Relaxed structures: SrTiO3

Biaxial strain was applied to SrTiO3 in the (110) plane. Positive strain is tensile. The atoms and the rest of the lattice relaxed, so that the only stress is the imposed one.

SrTiO3 (P4/mbm), -1.6% biaxial strain in the (110) plane, relaxed in PBEsol (VASP):
{"group": "Cmmm", "cell": {"a": 7.667, "b": 7.87, "c": 3.834}, "sites": [["O", "4e", 0.25, 0.25, 0], ["O", "4h", 0.2496, 0.5, 0.5], ["O", "4j", 0, 0.2496, 0.5], ["Sr", "2a", 0, 0, 0], ["Sr", "2b", 0, 0.5, 0], ["Ti", "4f", 0.25, 0.25, 0.5]]}

SrTiO3 (P4/mbm), -0.8% biaxial strain in the (110) plane, relaxed in PBEsol (VASP):
{"group": "Cmmm", "cell": {"a": 7.729, "b": 7.83, "c": 3.865}, "sites": [["O", "4e", 0.25, 0.25, 0], ["O", "4h", 0.2492, 0.5, 0.5], ["O", "4j", 0, 0.2492, 0.5], ["Sr", "2a", 0, 0, 0], ["Sr", "2b", 0, 0.5, 0], ["Ti", "4f", 0.25, 0.25, 0.5]]}

SrTiO3 (P4/mbm), +0.8% biaxial strain in the (110) plane, relaxed in PBEsol (VASP):
{"group": "Cmmm", "cell": {"a": 7.756, "b": 7.854, "c": 3.927}, "sites": [["O", "4e", 0.25, 0.25, 0], ["O", "4h", 0.2482, 0, 0.5], ["O", "4j", 0, 0.2519, 0.5], ["Sr", "2a", 0, 0, 0], ["Sr", "2b", 0, 0.5, 0], ["Ti", "4f", 0.25, 0.25, 0.5]]}

SrTiO3 (P4/mbm), +1.6% biaxial strain in the (110) plane, relaxed in PBEsol (VASP):
{"group": "Cmmm", "cell": {"a": 7.722, "b": 7.916, "c": 3.958}, "sites": [["O", "4e", 0.25, 0.25, 0], ["O", "4h", 0.2479, 0, 0.5], ["O", "4j", 0, 0.2521, 0.5], ["Sr", "2a", 0, 0, 0], ["Sr", "2b", 0, 0.5, 0], ["Ti", "4f", 0.25, 0.25, 0.5]]}

SrTiO3 (P4/mbm), +1.6% biaxial strain in the (110) plane, other dimensions held, relaxed in PBEsol (VASP):
{"group": "Cmmm", "cell": {"a": 7.792, "b": 7.916, "c": 3.958}, "sites": [["O", "4e", 0.25, 0.25, 0], ["O", "4h", 0.2483, 0, 0.5], ["O", "4j", 0, 0.2517, 0.5], ["Sr", "2a", 0, 0, 0], ["Sr", "2b", 0, 0.5, 0], ["Ti", "4f", 0.25, 0.25, 0.5]]}
